Relaxed structures: Sc5CN4

In Sc5CN4, every Sc atom was replaced by Y, In or Bi. Each began in the structure of Sc5CN4, and the atoms and the lattice relaxed within its symmetry.

Sc5CN4 (I4/m), relaxed in r2SCAN-L (VASP):
{"group": "I4/m", "cell": {"a": 7.184, "c": 4.511}, "sites": [["C", "2b", 0, 0, 0.5], ["N", "8h", 0.0993, 0.6993, 0], ["Sc", "2a", 0, 0, 0], ["Sc", "8h", 0.1033, 0.6958, 0.5]]}

Sc5CN4 (I4/m), relaxed in r2SCAN (VASP):
{"group": "I4/m", "cell": {"a": 7.207, "c": 4.52}, "sites": [["C", "2b", 0, 0, 0.5], ["N", "8h", 0.0992, 0.6994, 0], ["Sc", "2a", 0, 0, 0], ["Sc", "8h", 0.1035, 0.6956, 0.5]]}

Bi5CN4 (I4/m), unstable to distortion according to a learned potential, relaxed in r2SCAN-L (VASP) (doubtful: it relaxed to a cell whose proportions differ from the given one's by over 8%):
{"group": "I4/m", "cell": {"a": 8.745, "c": 4.742}, "sites": [["Bi", "2a", 0, 0, 0], ["Bi", "8h", 0.1041, 0.7151, 0.5], ["C", "2b", 0, 0, 0.5], ["N", "8h", 0.1465, 0.7713, 0]]}

Bi5CN4 (I4/m), unstable to distortion according to a learned potential, relaxed in r2SCAN (VASP) (doubtful: it relaxed to a cell whose proportions differ from the given one's by over 8%):
{"group": "I4/m", "cell": {"a": 8.755, "c": 4.71}, "sites": [["Bi", "2a", 0, 0, 0], ["Bi", "8h", 0.1042, 0.7157, 0.5], ["C", "2b", 0, 0, 0.5], ["N", "8h", 0.1476, 0.7739, 0]]}

Y5CN4 (I4/m), held on the lattice of Sc5CN4, relaxed in PBEsol (VASP):
{"group": "I4/m", "cell": {"a": 7.139, "c": 4.485}, "sites": [["C", "2b", 0, 0, 0.5], ["N", "8h", 0.1001, 0.6995, 0], ["Y", "2a", 0, 0, 0], ["Y", "8h", 0.1036, 0.695, 0.5]]}
